Relaxed structures: NbVP2

Films of NbVP2 with (010) faces were cut to different thicknesses. Each has the bulk's composition, and bare surfaces. Indices refer to the conventional cell of the ordered crystal (Imm2). On the tetragonal axes of the simpler crystal in which V and Nb aren't told apart, (010) is of the type {100}. The in-plane lattice was held at the bulk's, and all atoms relaxed.

The (010) surface of NbVP2 (Imm2), 4.9 Å film, relaxed in PBE (GPAW):
12
Lattice="11.0519 0 0 0 3.246 0 0 0 16.2844" pbc="T T F"
P 1.617 0 6.491
Nb 8.468 0 6.547
P 4.658 1.623 6.563
V 10.971 1.623 6.624
V 5.542 0 8.142
P 10.252 0 8.142
Nb 2.762 1.623 8.142
P 7.426 1.623 8.142
Nb 8.468 0 9.738
P 4.658 1.623 9.722
V 10.971 1.623 9.661
P 1.617 0 9.793

The (010) surface of NbVP2 (Imm2), 6.6 Å film, relaxed in PBE (GPAW):
16
Lattice="11.0519 0 0 0 3.246 0 0 0 17.9265" pbc="T T F"
P 1.923 0 6.205
V 0.285 1.623 6.678
P 5.382 1.623 6.732
Nb 7.428 0 6.877
P 9.848 0 7.708
Nb 3.05 1.623 7.872
V 5.434 0 8.669
P 7.204 1.623 8.698
P 1.678 0 9.228
V 10.96 1.623 9.257
Nb 8.576 0 10.055
P 4.322 1.623 10.219
Nb 1.902 1.623 11.049
V 5.811 0 11.249
P 10.908 0 11.195
P 7.449 1.623 11.721

The (010) surface of NbVP2 (Imm2), 8.2 Å film, relaxed in PBE (GPAW):
20
Lattice="11.0519 0 0 0 3.246 0 0 0 19.5687" pbc="T T F"
P 1.573 0 6.481
P 4.739 1.623 6.526
Nb 8.489 0 6.557
V 10.926 1.623 6.659
Nb 2.788 1.623 8.026
P 7.341 1.623 8.075
V 5.502 0 8.171
P 10.221 0 8.222
P 1.853 0 9.784
Nb 8.272 0 9.784
V 0.047 1.623 9.784
P 4.636 1.623 9.784
P 10.221 0 11.346
V 5.502 0 11.398
Nb 2.788 1.623 11.543
P 7.341 1.623 11.493
V 10.926 1.623 12.91
Nb 8.489 0 13.012
P 4.739 1.623 13.043
P 1.573 0 13.088

The (010) surface of NbVP2 (Imm2), 9.9 Å film, relaxed in PBE (GPAW):
24
Lattice="11.0519 0 0 0 3.246 0 0 0 21.2109" pbc="T T F"
P 1.551 0 6.465
P 4.759 1.623 6.494
Nb 8.474 0 6.599
V 10.909 1.623 6.696
Nb 2.787 1.623 7.969
V 5.532 0 8.12
P 7.369 1.623 8.123
P 10.219 0 8.261
P 1.807 0 9.711
P 4.667 1.623 9.724
Nb 8.292 0 9.85
V 11.046 1.623 9.863
V 5.52 0 11.348
Nb 2.766 1.623 11.361
P 10.193 0 11.487
P 7.333 1.623 11.5
P 4.693 1.623 12.95
P 1.843 0 13.088
V 0.006 1.623 13.091
Nb 8.313 0 13.242
V 5.383 0 14.515
Nb 2.948 1.623 14.612
P 10.285 0 14.717
P 7.077 1.623 14.746
